Relaxed structures: Pb5CdS6

In Pb5CdS6, one Pb atom in 15 (site 3 of 3) was replaced by In or Bi. All runs used one cell of 36 atoms, in which the atoms and the lattice relaxed.

Pb5CdS6 (C2/m), relaxed in r2SCAN (our DFT code):
{"group": "C2/m", "cell": {"a": 7.253, "b": 12.435, "c": 7.253, "beta": 109.7}, "sites": [["Cd", "2d", 0, 0.5, 0.5], ["Pb", "2a", 0, 0, 0], ["Pb", "4g", 0, 0.3362, 0], ["Pb", "4h", 0, 0.1695, 0.5], ["S", "4i", 0.2351, 0.5, 0.2467], ["S", "8j", 0.2325, 0.3439, 0.7331]]}

Pb5CdS6 (C2/m), relaxed in BEEF-vdW (VASP):
{"group": "C2/m", "cell": {"a": 7.352, "b": 12.616, "c": 7.353, "beta": 109.78}, "sites": [["Cd", "2d", 0, 0.5, 0.5], ["Pb", "2a", 0, 0, 0], ["Pb", "4g", 0, 0.3365, 0], ["Pb", "4h", 0, 0.1695, 0.5], ["S", "4i", 0.2367, 0.5, 0.2467], ["S", "8j", 0.2335, 0.3432, 0.7342]]}

In substituting for Pb (site 3 of 3) in Pb5CdS6 (C2/m), 1 in 15, relaxed in r2SCAN (our DFT code):
36
Lattice="-1.1916 -6.2041 -6.8064 -1.1916 6.2041 -6.8064 9.6315 0 -6.7968" pbc="T T T"
S 7.352 -0.006 -15.281
Pb 1.212 -2.027 -13.617
Pb -2.36 -0.003 -13.609
Pb 4.832 -0.008 -13.606
S 2.312 -0.006 -11.931
S -1.079 -2.02 -11.757
S 6.113 -1.967 -11.822
S -1.101 1.922 -11.792
S 6.142 1.912 -11.76
S 2.521 4.292 -11.773
In 0.016 -4.097 -10.208
Pb 7.232 -4.102 -10.206
Pb 3.603 -2.096 -10.211
Cd 0.016 -0.03 -10.208
Cd 7.249 0.01 -10.195
Pb 3.624 2.103 -10.2
Pb 0.016 4.113 -10.208
Pb 7.253 4.108 -10.195
S 1.112 -2.02 -8.658
S 4.714 -4.293 -8.646
S 8.336 -1.912 -8.634
S 1.133 1.922 -8.624
S 8.481 1.986 -8.602
S 4.743 4.237 -8.584
S 1.258 -6.126 -8.544
S 4.946 -0.018 -8.498
Pb 2.4 -4.162 -6.832
Pb -1.179 -2.027 -6.798
Pb 6.024 -2.025 -6.8
Pb 2.393 -0.003 -6.806
Pb -1.176 2.042 -6.777
Pb 6.024 2.042 -6.8
S 7.101 -0.018 -5.102
S -0.034 0.078 -5.065
S 3.567 1.986 -4.998
Cd 4.799 0.01 -3.405

In substituting for Pb (site 3 of 3) in Pb5CdS6 (C2/m), 1 in 15, relaxed in PBEsol (our DFT code):
36
Lattice="-1.1728 -6.1329 -6.7254 -1.1728 6.1329 -6.7254 9.5167 0 -6.7225" pbc="T T T"
S 7.273 -0.003 -15.123
Pb -2.329 -0.01 -13.437
Pb 4.781 -0.008 -13.449
S 2.288 -0.003 -11.775
S 6.042 -1.939 -11.68
S -1.081 1.908 -11.66
S -1.056 -2 -11.626
S 6.059 1.904 -11.644
In 0.022 -4.067 -10.088
Pb 7.149 -4.074 -10.087
Pb 3.571 -2.058 -10.095
Cd 0.022 -0.028 -10.088
Cd 7.172 0.013 -10.081
Pb 3.586 2.059 -10.085
Pb 0.022 4.082 -10.088
Pb 7.163 4.075 -10.078
S 1.257 -6.059 -8.459
S 4.675 -4.228 -8.528
S 1.1 -2 -8.549
S 8.247 -1.902 -8.518
S 1.126 1.908 -8.515
S 8.371 1.957 -8.504
S 4.692 4.194 -8.492
S 4.891 -0.014 -8.418
Pb 2.378 -4.085 -6.741
Pb -1.156 -2.021 -6.707
Pb 5.954 -2.042 -6.723
Pb 2.374 -0.01 -6.739
Pb -1.16 2.048 -6.709
Pb 5.954 2.036 -6.723
Pb 2.373 4.111 -6.743
S 7.016 -0.014 -5.029
S -0.039 0.073 -4.99
S 3.66 -1.902 -4.929
S 3.536 1.957 -4.943
Cd 4.735 0.013 -3.366

In substituting for Pb (site 3 of 3) in Pb5CdS6 (C2/m), 1 in 15, relaxed in BEEF-vdW (VASP):
36
Lattice="-1.2053 -6.3009 -6.8985 -1.2053 6.3009 -6.8985 9.7779 0 -6.8951" pbc="T T T"
S 7.456 0 -15.498
Pb 1.241 -2.054 -13.804
Pb -2.387 -0.004 -13.792
Pb 4.912 -0.009 -13.795
Pb 1.237 2.066 -13.82
S 2.367 0 -12.092
S 6.201 -2.004 -11.99
S -1.114 1.969 -11.962
S -1.099 -2.032 -11.938
S 6.229 1.952 -11.938
S 2.559 4.346 -11.947
In 0.023 -4.156 -10.347
Pb 7.346 -4.165 -10.349
Pb 3.666 -2.13 -10.349
Cd 0.023 -0.02 -10.347
Cd 7.354 0.005 -10.34
Pb 3.683 2.136 -10.342
Pb 0.023 4.179 -10.347
Pb 7.363 4.171 -10.342
S 4.8 -4.348 -8.753
S 1.144 -2.032 -8.756
S 8.47 -1.954 -8.744
S 1.159 1.969 -8.732
S 8.58 2.013 -8.718
S 4.827 4.296 -8.701
S 1.293 -6.249 -8.642
S 5.006 -0.018 -8.615
Pb -1.196 -2.054 -6.891
Pb 6.117 -2.053 -6.896
Pb 2.432 -0.004 -6.903
Pb -1.192 2.066 -6.875
Pb 6.117 2.067 -6.896
S 7.228 -0.018 -5.178
S -0.042 0.052 -5.154
S 3.654 2.013 -5.075
Cd 4.879 0.005 -3.452

Bi substituting for Pb (site 3 of 3) in Pb5CdS6 (C2/m), 1 in 15, relaxed in r2SCAN (our DFT code):
36
Lattice="-1.1768 -6.1946 -6.8496 -1.1768 6.1946 -6.8496 9.6842 0 -6.8702" pbc="T T T"
S 7.414 -0.001 -15.392
Pb 1.284 -2.041 -13.707
Pb 8.49 -2.041 -13.719
Pb 4.887 -0.003 -13.713
Pb 1.264 2.036 -13.713
S 2.36 -0.001 -12.034
S 6.152 -1.958 -11.905
S -1.072 1.915 -11.866
S -1.013 -2.012 -11.821
S 6.207 1.908 -11.846
S 2.572 4.292 -11.849
Bi 0.045 -4.064 -10.278
Pb 7.283 -4.103 -10.3
Pb 3.682 -2.09 -10.297
Cd 0.045 0.009 -10.278
Cd 7.277 -0.004 -10.289
Pb 3.668 2.091 -10.276
Pb 0.045 4.091 -10.278
Pb 7.269 4.105 -10.279
Cd 3.674 6.191 -10.287
S 4.744 -4.287 -8.731
S 1.103 -2.012 -8.734
S 8.379 -1.903 -8.727
S 1.162 1.915 -8.69
S 4.799 4.237 -8.671
S 1.299 -6.107 -8.601
S 4.982 -0.035 -8.571
S 8.501 1.977 -8.624
Pb 6.064 -2.028 -6.863
Pb 9.67 0.006 -6.887
Pb 6.064 2.039 -6.863
Pb 2.458 0.006 -6.84
Pb -1.174 2.036 -6.843
S 7.145 -0.035 -5.155
S -0.032 0.088 -5.105
S 3.626 1.977 -5.103

Bi substituting for Pb (site 3 of 3) in Pb5CdS6 (C2/m), 1 in 15, relaxed in PBEsol (our DFT code):
36
Lattice="-1.1549 -6.1254 -6.7696 -1.1549 6.1254 -6.7696 9.5491 0 -6.7976" pbc="T T T"
S 7.325 -0.003 -15.24
Pb 8.382 -2.038 -13.554
Pb 4.826 -0.002 -13.558
Pb 4.826 4.082 -13.558
Pb 8.382 6.121 -13.562
S 2.327 -0.003 -11.876
S 6.077 -1.936 -11.775
S -1.005 -1.983 -11.699
S -1.051 1.903 -11.737
S 6.114 1.899 -11.736
S 2.533 4.232 -11.733
Pb 7.183 -4.076 -10.18
Bi 0.052 -4.049 -10.159
Pb 3.63 -2.051 -10.181
Cd 0.052 0.009 -10.159
Cd 7.179 -0.002 -10.175
Pb 3.624 2.049 -10.166
Pb 0.052 4.063 -10.159
Pb 7.177 4.074 -10.165
Cd 3.628 6.123 -10.171
S 4.693 -4.227 -8.611
S 1.108 -1.983 -8.619
S 8.274 -1.893 -8.613
S 1.155 1.903 -8.581
S 4.731 4.189 -8.571
S 1.294 -6.045 -8.517
S 4.922 -0.024 -8.49
S 8.383 1.949 -8.544
Pb 2.415 -4.077 -6.772
Pb 2.425 -0.005 -6.784
Pb -1.157 2.048 -6.777
Pb 5.981 2.039 -6.788
Pb 2.425 4.087 -6.793
S 7.04 -0.024 -5.086
S -0.036 0.08 -5.032
S 3.579 1.949 -5.032

Bi substituting for Pb (site 3 of 3) in Pb5CdS6 (C2/m), 1 in 15, relaxed in BEEF-vdW (VASP):
36
Lattice="-1.1872 -6.2902 -6.9392 -1.1872 6.2902 -6.9392 9.8243 0 -6.9695" pbc="T T T"
S 7.517 0 -15.602
Pb 1.316 -2.074 -13.883
Pb 8.617 -2.074 -13.915
Pb 4.967 -0.008 -13.899
Pb 1.295 2.059 -13.9
S 2.416 0 -12.195
S 6.243 -2.006 -12.083
S -1.025 -2.049 -11.982
S 6.302 1.936 -12.013
S -1.079 1.957 -12.027
S 2.616 4.359 -12.012
Pb 7.398 -4.169 -10.444
Bi 0.055 -4.125 -10.414
Pb 3.737 -2.126 -10.435
Cd 0.055 0.013 -10.414
Cd 7.364 -0.018 -10.433
Pb 3.723 2.121 -10.414
Pb 0.055 4.161 -10.414
Pb 7.383 4.164 -10.423
Cd 3.756 6.272 -10.425
S 4.818 -4.354 -8.845
S 1.134 -2.049 -8.846
S 8.505 -1.931 -8.846
S 1.188 1.957 -8.801
S 4.878 4.284 -8.775
S 1.304 -6.19 -8.718
S 5.049 -0.036 -8.69
S 8.642 2.025 -8.738
Pb 6.154 -2.05 -6.959
Pb 9.819 0.012 -6.993
Pb 6.154 2.067 -6.959
Pb 2.489 0.012 -6.926
Pb -1.186 2.059 -6.928
S 7.259 -0.036 -5.229
S -0.008 0.1 -5.17
S 3.665 2.025 -5.181

Bi substituting for Pb (site 3 of 3) in Pb5CdS6 (C2/m), 1 in 15, relaxed in HSE06 (our DFT code):
36
Lattice="-1.1795 -6.1863 -6.8414 -1.1795 6.1863 -6.8414 9.6958 0 -6.8601" pbc="T T T"
S 7.413 0.001 -15.364
Pb 1.285 -2.03 -13.684
Pb 8.497 -2.03 -13.707
Pb 4.891 -0.007 -13.695
Pb 1.262 2.017 -13.703
S 2.369 0.001 -12.027
S 6.158 -1.959 -11.896
S -1.072 1.915 -11.852
S -1.017 -2.019 -11.794
S 6.213 1.899 -11.82
S 2.578 4.293 -11.826
Pb 7.29 -4.09 -10.291
Bi 0.043 -4.042 -10.265
Pb 3.686 -2.097 -10.286
Cd 0.043 0.012 -10.265
Cd 7.284 -0.006 -10.278
Pb 3.672 2.097 -10.259
Pb 0.043 4.082 -10.265
Pb 7.276 4.089 -10.263
Cd 3.678 6.181 -10.271
S 4.749 -4.288 -8.729
S 1.104 -2.019 -8.736
S 8.384 -1.894 -8.723
S 1.159 1.915 -8.679
S 4.803 4.228 -8.654
S 1.292 -6.1 -8.578
S 8.514 1.98 -8.611
S 4.975 -0.038 -8.547
Pb 6.071 -2.007 -6.854
Pb 9.681 0.014 -6.888
Pb 6.071 2.027 -6.854
Pb 2.46 0.014 -6.819
Pb -1.175 2.017 -6.828
S 7.167 -0.038 -5.16
S -0.026 0.086 -5.111
S 3.627 1.98 -5.097
